Relaxed structures: HfSSe

Biaxial strain was applied to HfSSe in the (0001) plane. Positive strain is tensile. The atoms and the rest of the lattice relaxed, so that the only stress is the imposed one.

HfSSe (P3m1), +2% biaxial strain in the (0001) plane, relaxed in PBE+D3(BJ) (VASP):
{"group": "P3m1", "cell": {"a": 3.729, "c": 5.875}, "sites": [["Hf", "1b", "1/3", "2/3", 0.9865], ["S", "1a", 0, 0, 0.7541], ["Se", "1c", "2/3", "1/3", 0.2593]]}

HfSSe (P3m1), +2% biaxial strain in the (0001) plane, other dimensions held, relaxed in PBE+D3(BJ) (VASP):
{"group": "P3m1", "cell": {"a": 3.729, "c": 5.925}, "sites": [["Hf", "1b", "1/3", "2/3", 0.9866], ["S", "1a", 0, 0, 0.7559], ["Se", "1c", "2/3", "1/3", 0.2575]]}
